Computed properties of Cu2HgBr2I2 (P1)

Cu2HgBr2I2 was modelled from Ag2HgBr2I2 (P1) by replacing Ag by Cu.

How was it computed?
HSE06: hybrid DFT (our DFT code), gave the structure
G0W0@r2SCAN: many-body GW (VASP), at the HSE06 geometry
r2SCAN: meta-GGA DFT (our DFT code), relaxed for itself

Computing times, on virtual CPUs of a shared AMD EPYC server
Method | k-points | One run
HSE06 (our DFT code) | 3×3×2 | 68 s on 1 CPU
r2SCAN (our DFT code) | 5×5×4 | 2.8 min on 1 CPU
LAK (VASP) | 5×5×4 | not given
TM (VASP) | 5×5×4 | not given
HSE03+SOC (our DFT code) | 3×3×2 | 5.3 min on 2 CPUs
G0W0@r2SCAN (VASP) | 3×3×2 | not given
evGW@r2SCAN (VASP) | 2×2×2 | not given
One run is the wall time to compute the 7-atom cell from scratch, at fixed geometry with those k-points, plus any analysis of its bands, orbitals and charges, which differs between methods. Semilocal runs correct the energies, forces and stresses of HSE06 (our DFT code) and HSE03+SOC (our DFT code) for a coarse k-mesh, and a single run's time leaves them out.

The G0W0@r2SCAN gap is rough, as its basis and k-mesh aren't fully converged. Spin-orbit coupling is left out of the properties listed below, though the crystal holds Hg and I. The formation energy's elemental references include the Br2 molecule and the I2 molecule. The HSE06 k-mesh is coarse, which can put its gap about 0.05 eV off.

Where are the atoms?
The crystal is triclinic (P1). Its primitive cell in JSON:
{"lattice_angstrom": [[2.3568, -5.5269, 0.0032], [2.3855, 1.014, 5.5547], [-7.3165, 0.1065, -0.0312]], "species": ["Br", "Br", "Cu", "Cu", "I", "I", "Hg"], "fractional": [[0.3533, 0.8739, 0.2429], [0.6282, 0.6668, 0.756], [0.0005, 0.9993, 0.0037], [0.2588, 0.7591, 0.4981], [0.0951, 0.1099, 0.7265], [0.9035, 0.3763, 0.272], [0.4963, 0.4943, 0.9936]]}

What is known of its stability?
At 0 K, HSE06 finds no imaginary vibration at the zone centre.

What does the calculation predict?
Method | Band gap (eV) | Formation energy (eV/atom) | Volume per atom (Å³) | Harmonic-mean electron mass (m_e)
HSE06 | 1.79 | −0.530 | 31.82 | n/a
G0W0@r2SCAN | 1.37 | n/a | n/a | n/a
r2SCAN | 0.69 | −0.474 | 30.85 | 0.237

In HSE06 the gap is direct. evGW@r2SCAN tends to overestimate gaps. The self-consistent evGW@r2SCAN in the program VASP gives a band gap of 1.76 eV. The tight-binding model GFN1-xTB disagrees on the band gap, giving 2.71 eV.